LaAlC (Cmcm)

This crystal was derived from YAlC (Cmcm) by replacing Y by La.

r2SCAN: meta-GGA DFT (our DFT code), gave the structure
PBEsol: plane-wave DFT (our DFT code), relaxed for itself
PET-MAD-S 1.6: machine-learned potential, relaxed for itself
HISS: hybrid DFT (our DFT code), at the r2SCAN geometry

Computing times, on virtual CPUs of a shared AMD EPYC server
Method | k-points | One run
r2SCAN (our DFT code) | 12×12×8 | 62 s on 1 CPU
r2SCAN (VASP) | 12×12×8 | not given
PBEsol (our DFT code) | 12×12×8 | 54 s on 1 CPU
r2SCAN+SOC (our DFT code) | 12×12×8 | 79 s on 2 CPUs
rMS-RPBEl (VASP) | 12×12×8 | not given
HSE06 (our DFT code) | 10×10×7 | 34 s on 6 CPUs
HISS (our DFT code) | 10×10×7 | 35 s on 6 CPUs
PET-MAD-S 1.6 | n/a | under 1 s on 1 CPU
One run is the wall time to compute the 6-atom cell from scratch, at fixed geometry with those k-points, plus any analysis of its bands, orbitals and charges, which differs between methods.

The formation energy's elemental references include diamond-cubic C. HISS tends to make a metal's bands too wide and its moments too large, so a GGA is often nearer to measurement. HISS is a doubly range-separated hybrid on PBE, with exact exchange only at middle range. The density of states is a broadened average over interpolated bands, and can be 20% or more from the value at the Fermi level itself.

The crystal is orthorhombic (Cmcm). Its primitive cell in POSCAR format:
LaAlC
1.0
1.7468 -5.9419 0
1.7468 5.9419 0
0 0 5.4619
C Al La
2 2 2
Direct
0.1727 0.8273 0.75
0.8273 0.1727 0.25
0.5793 0.4207 0.75
0.4207 0.5793 0.25
0.8375 0.1625 0.75
0.1625 0.8375 0.25

Property | Method and value
Formation energy (eV/atom) | r2SCAN gives −0.364, PBEsol gives −0.248, PET-MAD-S 1.6 gives −0.388
Volume per atom (Å³) | r2SCAN gives 18.90, PBEsol gives 18.24, PET-MAD-S 1.6 gives 18.49
Density of states at E_F (states/eV per atom) | r2SCAN gives 0.17, PBEsol gives 0.20, HISS gives 0.11
Highest phonon at Γ (cm⁻¹) | PBEsol gives 554, PET-MAD-S 1.6 gives 637

It has no band gap in r2SCAN, and the states at the Fermi level are mainly La d and C p. It has none in HSE06 or HISS either. RPA@r2SCAN in the program VASP has no result, as it didn't converge within the allowed steps.

At 0 K, PBEsol finds no imaginary vibration at the zone centre, though PET-MAD-S 1.6 finds almost no stiffness against one strain.